Relaxed structures: TiTa2W3

In TiTa2W3, every Ti atom was replaced by Zr, Nb or Mo. Each began in the structure of TiTa2W3, and the atoms and the lattice relaxed within its symmetry.

TiTa2W3 (P2/m), relaxed in BEEF-vdW (VASP):
{"group": "P2/m", "cell": {"a": 2.805, "b": 4.548, "c": 7.913, "beta": 90.46}, "sites": [["Ta", "2m", 0.3344, 0, 0.1695], ["Ti", "1c", 0, 0, 0.5], ["W", "1b", 0, 0.5, 0], ["W", "2n", 0.3394, 0.5, 0.663]]}

TiTa2W3 (P2/m), relaxed in r2SCAN+SOC (our DFT code):
{"group": "P2/m", "cell": {"a": 2.792, "b": 4.519, "c": 7.875, "beta": 90.47}, "sites": [["Ta", "2m", 0.3348, 0, 0.1692], ["Ti", "1c", 0, 0, 0.5], ["W", "1b", 0, 0.5, 0], ["W", "2n", 0.3412, 0.5, 0.6633]]}

TiTa2W3 (P2/m), relaxed in HSE06 (our DFT code):
{"group": "P2/m", "cell": {"a": 2.78, "b": 4.501, "c": 7.914, "beta": 90.66}, "sites": [["Ta", "2m", 0.3339, 0, 0.1696], ["Ti", "1c", 0, 0, 0.5], ["W", "1b", 0, 0.5, 0], ["W", "2n", 0.3469, 0.5, 0.6621]]}

TiTa2W3 (P2/m), relaxed in AM05 (SIESTA):
{"group": "P2/m", "cell": {"a": 2.772, "b": 4.492, "c": 7.82, "beta": 90.48}, "sites": [["Ta", "2m", 0.3346, 0, 0.1691], ["Ti", "1c", 0, 0, 0.5], ["W", "1b", 0, 0.5, 0], ["W", "2n", 0.3403, 0.5, 0.6633]]}

ZrTa2W3 (P2/m), relaxed in PBEsol (our DFT code):
{"group": "P2/m", "cell": {"a": 2.813, "b": 4.54, "c": 7.97, "beta": 90.61}, "sites": [["Ta", "2m", 0.3349, 0, 0.1627], ["W", "1b", 0, 0.5, 0], ["W", "2n", 0.3366, 0.5, 0.6716], ["Zr", "1c", 0, 0, 0.5]]}

ZrTa2W3 (P2/m), relaxed in r2SCAN+SOC (our DFT code):
{"group": "P2/m", "cell": {"a": 2.839, "b": 4.561, "c": 8.035, "beta": 90.38}, "sites": [["Ta", "2m", 0.3344, 0, 0.1624], ["W", "1b", 0, 0.5, 0], ["W", "2n", 0.3407, 0.5, 0.6725], ["Zr", "1c", 0, 0, 0.5]]}

ZrTa2W3 (P2/m), relaxed in HSE06 (our DFT code):
{"group": "P2/m", "cell": {"a": 2.832, "b": 4.523, "c": 8.1, "beta": 90.64}, "sites": [["Ta", "2m", 0.3335, 0, 0.1628], ["W", "1b", 0, 0.5, 0], ["W", "2n", 0.3454, 0.5, 0.6719], ["Zr", "1c", 0, 0, 0.5]]}

NbTa2W3 (P2/m), relaxed in PBEsol (our DFT code):
{"group": "P2/m", "cell": {"a": 2.782, "b": 4.52, "c": 7.857, "beta": 90.17}, "sites": [["Nb", "1c", 0, 0, 0.5], ["Ta", "2m", 0.3309, 0, 0.1668], ["W", "1b", 0, 0.5, 0], ["W", "2n", 0.3294, 0.5, 0.6667]]}

NbTa2W3 (P2/m), relaxed in r2SCAN+SOC (our DFT code):
{"group": "P2/m", "cell": {"a": 2.803, "b": 4.544, "c": 7.902, "beta": 90.13}, "sites": [["Nb", "1c", 0, 0, 0.5], ["Ta", "2m", 0.3303, 0, 0.1667], ["W", "1b", 0, 0.5, 0], ["W", "2n", 0.3282, 0.5, 0.667]]}

NbTa2W3 (P2/m), relaxed in HSE06 (our DFT code):
{"group": "P2/m", "cell": {"a": 2.801, "b": 4.508, "c": 7.931, "beta": 90.31}, "sites": [["Nb", "1c", 0, 0, 0.5], ["Ta", "2m", 0.3302, 0, 0.1671], ["W", "1b", 0, 0.5, 0], ["W", "2n", 0.3271, 0.5, 0.6665]]}

MoTa2W3 (P2/m), relaxed in PBEsol (our DFT code):
{"group": "P2/m", "cell": {"a": 2.768, "b": 4.507, "c": 7.769, "beta": 90.18}, "sites": [["Mo", "1c", 0, 0, 0.5], ["Ta", "2m", 0.327, 0, 0.8296], ["W", "1b", 0, 0.5, 0], ["W", "2n", 0.3289, 0.5, 0.3364]]}

MoTa2W3 (P2/m), relaxed in BEEF-vdW (VASP):
{"group": "P2/m", "cell": {"a": 2.802, "b": 4.557, "c": 7.859, "beta": 90.16}, "sites": [["Mo", "1c", 0, 0, 0.5], ["Ta", "2m", 0.3264, 0, 0.8296], ["W", "1b", 0, 0.5, 0], ["W", "2n", 0.3274, 0.5, 0.3363]]}

MoTa2W3 (P2/m), relaxed in r2SCAN+SOC (our DFT code):
{"group": "P2/m", "cell": {"a": 2.789, "b": 4.527, "c": 7.807, "beta": 90.15}, "sites": [["Mo", "1c", 0, 0, 0.5], ["Ta", "2m", 0.3262, 0, 0.8295], ["W", "1b", 0, 0.5, 0], ["W", "2n", 0.3267, 0.5, 0.3362]]}

MoTa2W3 (P2/m), relaxed in HSE06 (our DFT code):
{"group": "P2/m", "cell": {"a": 2.802, "b": 4.503, "c": 7.764, "beta": 90.34}, "sites": [["Mo", "1c", 0, 0, 0.5], ["Ta", "2m", 0.3249, 0, 0.8291], ["W", "1b", 0, 0.5, 0], ["W", "2n", 0.3274, 0.5, 0.3366]]}

MoTa2W3 (P2/m), relaxed in AM05 (SIESTA):
{"group": "P2/m", "cell": {"a": 2.766, "b": 4.505, "c": 7.767, "beta": 90.18}, "sites": [["Mo", "1c", 0, 0, 0.5], ["Ta", "2m", 0.3272, 0, 0.8297], ["W", "1b", 0, 0.5, 0], ["W", "2n", 0.3287, 0.5, 0.3362]]}

ZrTa2W3 (P2/m), held on the lattice of TiTa2W3, relaxed in r2SCAN (our DFT code):
{"group": "P2/m", "cell": {"a": 2.79, "b": 4.514, "c": 7.885, "beta": 90.54}, "sites": [["Ta", "2m", 0.3342, 0, 0.1631], ["W", "1b", 0, 0.5, 0], ["W", "2n", 0.3372, 0.5, 0.6707], ["Zr", "1c", 0, 0, 0.5]]}

ZrTa2W3 (P2/m), held on the lattice of TiTa2W3, relaxed in PBEsol (our DFT code):
{"group": "P2/m", "cell": {"a": 2.774, "b": 4.495, "c": 7.814, "beta": 90.5}, "sites": [["Ta", "2m", 0.3343, 0, 0.1632], ["W", "1b", 0, 0.5, 0], ["W", "2n", 0.3347, 0.5, 0.6703], ["Zr", "1c", 0, 0, 0.5]]}

ZrTa2W3 (P2/m), held on the lattice of TiTa2W3, relaxed in r2SCAN+SOC (our DFT code):
{"group": "P2/m", "cell": {"a": 2.792, "b": 4.519, "c": 7.875, "beta": 90.47}, "sites": [["Ta", "2m", 0.3343, 0, 0.163], ["W", "1b", 0, 0.5, 0], ["W", "2n", 0.3374, 0.5, 0.6709], ["Zr", "1c", 0, 0, 0.5]]}

ZrTa2W3 (P2/m), held on the lattice of TiTa2W3, relaxed in HSE06 (our DFT code):
{"group": "P2/m", "cell": {"a": 2.78, "b": 4.502, "c": 7.913, "beta": 90.66}, "sites": [["Ta", "2m", 0.3335, 0, 0.1635], ["W", "1b", 0, 0.5, 0], ["W", "2n", 0.3413, 0.5, 0.67], ["Zr", "1c", 0, 0, 0.5]]}
